Relaxed structures: YIn2AlO6

A uniaxial stress strained YIn2AlO6 along [0001]. Positive strain is tensile. Indices refer to the conventional cell of the ordered crystal (R3). The atoms and the rest of the lattice relaxed, so that the only stress is the imposed one.

YIn2AlO6 (R3), relaxed in AM05 (VASP):
{"group": "R3", "cell": {"a": 5.383, "c": 14.383}, "sites": [["Al", "3a", 0, 0, 0.3467], ["In", "3a", 0, 0, 0.1359], ["In", "3a", 0, 0, 0.6446], ["O", "9b", 0.0051, 0.6327, 0.0806], ["O", "9b", 0.0557, 0.3886, 0.924], ["Y", "3a", 0, 0, 0.8589]]}

YIn2AlO6 (R3), relaxed in SCAN (VASP):
{"group": "R3", "cell": {"a": 5.377, "c": 14.342}, "sites": [["Al", "3a", 0, 0, 0.3469], ["In", "3a", 0, 0, 0.1358], ["In", "3a", 0, 0, 0.6446], ["O", "9b", 0.0014, 0.2777, 0.2575], ["O", "9b", 0.0064, 0.6342, 0.0803], ["Y", "3a", 0, 0, 0.8595]]}

YIn2AlO6 (R3), relaxed in PBE (SIESTA):
{"group": "R3", "cell": {"a": 5.466, "c": 14.537}, "sites": [["Al", "3a", 0, 0, 0.3468], ["In", "3a", 0, 0, 0.1337], ["In", "3a", 0, 0, 0.6428], ["O", "9b", 0.005, 0.6296, 0.0813], ["O", "9b", 0.0585, 0.3871, 0.9245], ["Y", "3a", 0, 0, 0.8592]]}

YIn2AlO6 (R3), -0.8% uniaxial strain along [0001], relaxed in r2SCAN (VASP):
{"group": "R3", "cell": {"a": 5.398, "c": 14.265}, "sites": [["Al", "3a", 0, 0, 0.6528], ["In", "3a", 0, 0, 0.356], ["In", "3a", 0, 0, 0.8644], ["O", "9b", 0.039, 0.6995, 0.2529], ["O", "9b", 0.0571, 0.3892, 0.4093], ["Y", "3a", 0, 0, 0.1401]]}

YIn2AlO6 (R3), -0.8% uniaxial strain along [0001], relaxed in PBEsol (Quantum ESPRESSO):
{"group": "R3", "cell": {"a": 5.385, "c": 14.217}, "sites": [["Al", "3a", 0, 0, 0.3473], ["In", "3a", 0, 0, 0.1352], ["In", "3a", 0, 0, 0.6436], ["O", "9b", 0.0013, 0.2781, 0.2572], ["O", "9b", 0.0044, 0.6329, 0.0809], ["Y", "3a", 0, 0, 0.8597]]}

YIn2AlO6 (R3), -0.8% uniaxial strain along [0001], relaxed in AM05 (VASP):
{"group": "R3", "cell": {"a": 5.394, "c": 14.268}, "sites": [["Al", "3a", 0, 0, 0.653], ["In", "3a", 0, 0, 0.3561], ["In", "3a", 0, 0, 0.8645], ["O", "9b", 0.0002, 0.2776, 0.7427], ["O", "9b", 0.039, 0.7008, 0.2525], ["Y", "3a", 0, 0, 0.1407]]}

YIn2AlO6 (R3), -0.8% uniaxial strain along [0001], relaxed in SCAN (VASP):
{"group": "R3", "cell": {"a": 5.388, "c": 14.227}, "sites": [["Al", "3a", 0, 0, 0.6529], ["In", "3a", 0, 0, 0.356], ["In", "3a", 0, 0, 0.8648], ["O", "9b", 0.039, 0.6994, 0.2529], ["O", "9b", 0.0575, 0.3892, 0.4093], ["Y", "3a", 0, 0, 0.14]]}

YIn2AlO6 (R3), -0.8% uniaxial strain along [0001], relaxed in PBE (SIESTA):
{"group": "R3", "cell": {"a": 5.476, "c": 14.422}, "sites": [["Al", "3a", 0, 0, 0.6529], ["In", "3a", 0, 0, 0.3579], ["In", "3a", 0, 0, 0.8667], ["O", "9b", 0.0046, 0.2793, 0.7422], ["O", "9b", 0.0421, 0.7038, 0.2518], ["Y", "3a", 0, 0, 0.1405]]}

YIn2AlO6 (R3), +0.8% uniaxial strain along [0001], relaxed in r2SCAN (VASP):
{"group": "R3", "cell": {"a": 5.377, "c": 14.495}, "sites": [["Al", "3a", 0, 0, 0.3466], ["In", "3a", 0, 0, 0.1363], ["In", "3a", 0, 0, 0.6454], ["O", "9b", 0.001, 0.278, 0.2575], ["O", "9b", 0.0065, 0.6342, 0.0801], ["Y", "3a", 0, 0, 0.8591]]}

YIn2AlO6 (R3), +0.8% uniaxial strain along [0001], relaxed in PBEsol (Quantum ESPRESSO):
{"group": "R3", "cell": {"a": 5.364, "c": 14.446}, "sites": [["Al", "3a", 0, 0, 0.3467], ["In", "3a", 0, 0, 0.136], ["In", "3a", 0, 0, 0.645], ["O", "9b", 0.0009, 0.2786, 0.2573], ["O", "9b", 0.0047, 0.6332, 0.0806], ["Y", "3a", 0, 0, 0.8588]]}

YIn2AlO6 (R3), +0.8% uniaxial strain along [0001], relaxed in AM05 (VASP):
{"group": "R3", "cell": {"a": 5.373, "c": 14.498}, "sites": [["Al", "3a", 0, 0, 0.6536], ["In", "3a", 0, 0, 0.3547], ["In", "3a", 0, 0, 0.8638], ["O", "9b", 0.0006, 0.2785, 0.7426], ["O", "9b", 0.039, 0.7005, 0.2529], ["Y", "3a", 0, 0, 0.1415]]}

YIn2AlO6 (R3), +0.8% uniaxial strain along [0001], relaxed in SCAN (VASP):
{"group": "R3", "cell": {"a": 5.367, "c": 14.456}, "sites": [["Al", "3a", 0, 0, 0.6533], ["In", "3a", 0, 0, 0.3548], ["In", "3a", 0, 0, 0.8635], ["O", "9b", 0.0387, 0.6989, 0.2533], ["O", "9b", 0.0566, 0.3887, 0.4092], ["Y", "3a", 0, 0, 0.1409]]}

YIn2AlO6 (R3), +0.8% uniaxial strain along [0001], relaxed in PBE (SIESTA):
{"group": "R3", "cell": {"a": 5.456, "c": 14.655}, "sites": [["Al", "3a", 0, 0, 0.6535], ["In", "3a", 0, 0, 0.3564], ["In", "3a", 0, 0, 0.866], ["O", "9b", 0.0049, 0.28, 0.7421], ["O", "9b", 0.0422, 0.7037, 0.2522], ["Y", "3a", 0, 0, 0.1412]]}

YIn2AlO6 (R3), +1.6% uniaxial strain along [0001], relaxed in r2SCAN (VASP):
{"group": "R3", "cell": {"a": 5.367, "c": 14.61}, "sites": [["Al", "3a", 0, 0, 0.3463], ["In", "3a", 0, 0, 0.1367], ["In", "3a", 0, 0, 0.6461], ["O", "9b", 0.0008, 0.2783, 0.2575], ["O", "9b", 0.0066, 0.6344, 0.0799], ["Y", "3a", 0, 0, 0.8587]]}

YIn2AlO6 (R3), +1.6% uniaxial strain along [0001], relaxed in PBEsol (Quantum ESPRESSO):
{"group": "R3", "cell": {"a": 5.354, "c": 14.561}, "sites": [["Al", "3a", 0, 0, 0.6536], ["In", "3a", 0, 0, 0.3543], ["In", "3a", 0, 0, 0.8636], ["O", "9b", 0.0382, 0.7, 0.2529], ["O", "9b", 0.0552, 0.3878, 0.4094], ["Y", "3a", 0, 0, 0.1416]]}

YIn2AlO6 (R3), +1.6% uniaxial strain along [0001], relaxed in AM05 (VASP):
{"group": "R3", "cell": {"a": 5.363, "c": 14.613}, "sites": [["Al", "3a", 0, 0, 0.6539], ["In", "3a", 0, 0, 0.354], ["In", "3a", 0, 0, 0.8634], ["O", "9b", 0.0007, 0.279, 0.7426], ["O", "9b", 0.039, 0.7003, 0.253], ["Y", "3a", 0, 0, 0.1419]]}

YIn2AlO6 (R3), +1.6% uniaxial strain along [0001], relaxed in SCAN (VASP):
{"group": "R3", "cell": {"a": 5.356, "c": 14.571}, "sites": [["Al", "3a", 0, 0, 0.3464], ["In", "3a", 0, 0, 0.1371], ["In", "3a", 0, 0, 0.6459], ["O", "9b", 0.0011, 0.2783, 0.2575], ["O", "9b", 0.0066, 0.6346, 0.0799], ["Y", "3a", 0, 0, 0.8586]]}

YIn2AlO6 (R3), +1.6% uniaxial strain along [0001], relaxed in PBE (SIESTA):
{"group": "R3", "cell": {"a": 5.446, "c": 14.771}, "sites": [["Al", "3a", 0, 0, 0.6539], ["In", "3a", 0, 0, 0.3557], ["In", "3a", 0, 0, 0.8657], ["O", "9b", 0.005, 0.2804, 0.7421], ["O", "9b", 0.0422, 0.7036, 0.2524], ["Y", "3a", 0, 0, 0.1414]]}

YIn2AlO6 (R3), +1.6% uniaxial strain along [0001], other dimensions held, relaxed in r2SCAN (VASP):
{"group": "R3", "cell": {"a": 5.388, "c": 14.61}, "sites": [["Al", "3a", 0, 0, 0.6537], ["In", "3a", 0, 0, 0.3541], ["In", "3a", 0, 0, 0.8633], ["O", "9b", 0.0385, 0.6989, 0.2534], ["O", "9b", 0.056, 0.3884, 0.4092], ["Y", "3a", 0, 0, 0.1411]]}

YIn2AlO6 (R3), +1.6% uniaxial strain along [0001], other dimensions held, relaxed in PBEsol (Quantum ESPRESSO):
{"group": "R3", "cell": {"a": 5.375, "c": 14.561}, "sites": [["Al", "3a", 0, 0, 0.6536], ["In", "3a", 0, 0, 0.3544], ["In", "3a", 0, 0, 0.8636], ["O", "9b", 0.0378, 0.7, 0.2529], ["O", "9b", 0.0553, 0.3878, 0.4094], ["Y", "3a", 0, 0, 0.1414]]}

YIn2AlO6 (R3), +1.6% uniaxial strain along [0001], other dimensions held, relaxed in AM05 (VASP):
{"group": "R3", "cell": {"a": 5.383, "c": 14.613}, "sites": [["Al", "3a", 0, 0, 0.3461], ["In", "3a", 0, 0, 0.1366], ["In", "3a", 0, 0, 0.6458], ["O", "9b", 0.005, 0.6331, 0.0803], ["O", "9b", 0.0551, 0.3878, 0.9241], ["Y", "3a", 0, 0, 0.8583]]}

YIn2AlO6 (R3), +1.6% uniaxial strain along [0001], other dimensions held, relaxed in SCAN (VASP):
{"group": "R3", "cell": {"a": 5.377, "c": 14.571}, "sites": [["Al", "3a", 0, 0, 0.6536], ["In", "3a", 0, 0, 0.3541], ["In", "3a", 0, 0, 0.863], ["O", "9b", 0.0383, 0.6987, 0.2535], ["O", "9b", 0.0563, 0.3883, 0.4092], ["Y", "3a", 0, 0, 0.1412]]}

YIn2AlO6 (R3), +1.6% uniaxial strain along [0001], other dimensions held, relaxed in PBE (SIESTA):
{"group": "R3", "cell": {"a": 5.466, "c": 14.771}, "sites": [["Al", "3a", 0, 0, 0.3462], ["In", "3a", 0, 0, 0.1343], ["In", "3a", 0, 0, 0.6442], ["O", "9b", 0.0049, 0.6297, 0.0809], ["O", "9b", 0.0578, 0.3864, 0.9246], ["Y", "3a", 0, 0, 0.8587]]}
